Relaxed structures: Pb4S2SeTe

One point defect at a time was put into Pb4S2SeTe: Se vacancy; S-on-Se antisite; Te vacancy. The perfect cell has 32 atoms. Its lattice was held, and the atoms relaxed.

Pb4S2SeTe (P-1), relaxed in PBEsol (GPAW):
{"group": "P-1", "cell": {"a": 4.297, "b": 7.432, "c": 7.441, "alpha": 99.5, "beta": 106.78, "gamma": 90.0}, "sites": [["Pb", "2i", 0.1366, 0.3692, 0.2745], ["Pb", "2i", 0.37, 0.1128, 0.7387], ["S", "2i", 0.2428, 0.7474, 0.487], ["Se", "1a", 0, 0, 0], ["Te", "1e", 0.5, 0.5, 0]]}

A neutral Se vacancy in Pb4S2SeTe (P-1), 32-atom cell, relaxed in PBEsol (GPAW):
{"group": "P-1", "cell": {"a": 9.607, "b": 9.61, "c": 11.352, "alpha": 89.93, "beta": 65.03, "gamma": 72.49}, "sites": [["Pb", "2i", 0.068, 0.7876, 0.4176], ["Pb", "2i", 0.071, 0.2838, 0.9238], ["Pb", "2i", 0.1802, 0.83, 0.7255], ["Pb", "2i", 0.1878, 0.335, 0.2196], ["Pb", "2i", 0.3056, 0.924, 0.0283], ["Pb", "2i", 0.3152, 0.4129, 0.5312], ["Pb", "2i", 0.4288, 0.9637, 0.3328], ["Pb", "2i", 0.4368, 0.4603, 0.83], ["S", "2i", 0.12, 0.0596, 0.3075], ["S", "2i", 0.1246, 0.5479, 0.8124], ["S", "2i", 0.3718, 0.694, 0.4478], ["S", "2i", 0.3929, 0.1869, 0.9409], ["Se", "1g", 0, 0.5, 0.5], ["Se", "2i", 0.4994, 0.2503, 0.2495], ["Te", "2i", 0.2455, 0.6292, 0.1219], ["Te", "2i", 0.2486, 0.1208, 0.6313]]}

A neutral S-on-Se antisite in Pb4S2SeTe (P-1), 32-atom cell, relaxed in PBEsol (GPAW):
{"group": "P-1", "cell": {"a": 9.607, "b": 9.61, "c": 11.352, "alpha": 89.93, "beta": 65.03, "gamma": 72.49}, "sites": [["Pb", "2i", 0.0674, 0.2831, 0.92], ["Pb", "2i", 0.0685, 0.7874, 0.4191], ["Pb", "2i", 0.1809, 0.8367, 0.7269], ["Pb", "2i", 0.1857, 0.3334, 0.2197], ["Pb", "2i", 0.3095, 0.9185, 0.0284], ["Pb", "2i", 0.315, 0.4172, 0.5304], ["Pb", "2i", 0.4309, 0.9623, 0.3315], ["Pb", "2i", 0.4318, 0.4605, 0.8309], ["S", "1a", 0, 0, 0], ["S", "2i", 0.1207, 0.057, 0.3088], ["S", "2i", 0.1215, 0.553, 0.8108], ["S", "2i", 0.3759, 0.6945, 0.4442], ["S", "2i", 0.3825, 0.1919, 0.9409], ["Se", "1g", 0, 0.5, 0.5], ["Se", "2i", 0.4994, 0.2502, 0.2502], ["Te", "2i", 0.2499, 0.6252, 0.1241], ["Te", "2i", 0.2501, 0.1241, 0.6255]]}

A neutral Te vacancy in Pb4S2SeTe (P-1), 32-atom cell, relaxed in PBEsol (GPAW):
{"group": "P-1", "cell": {"a": 9.607, "b": 9.61, "c": 11.352, "alpha": 89.93, "beta": 65.03, "gamma": 72.49}, "sites": [["Pb", "2i", 0.0634, 0.7807, 0.9109], ["Pb", "2i", 0.0649, 0.2925, 0.4051], ["Pb", "2i", 0.1716, 0.3406, 0.7193], ["Pb", "2i", 0.1837, 0.84, 0.2053], ["Pb", "2i", 0.3036, 0.4206, 0.0423], ["Pb", "2i", 0.3178, 0.9107, 0.5456], ["Pb", "2i", 0.4315, 0.46, 0.347], ["Pb", "2i", 0.4385, 0.9538, 0.8437], ["S", "2i", 0.1281, 0.0505, 0.8213], ["S", "2i", 0.1289, 0.5704, 0.3171], ["S", "2i", 0.3607, 0.1867, 0.4485], ["S", "2i", 0.3903, 0.674, 0.9337], ["Se", "2i", 0.246, 0.6189, 0.632], ["Se", "2i", 0.2476, 0.1262, 0.121], ["Te", "1b", 0, 0, 0.5], ["Te", "2i", 0.4976, 0.2496, 0.7514]]}
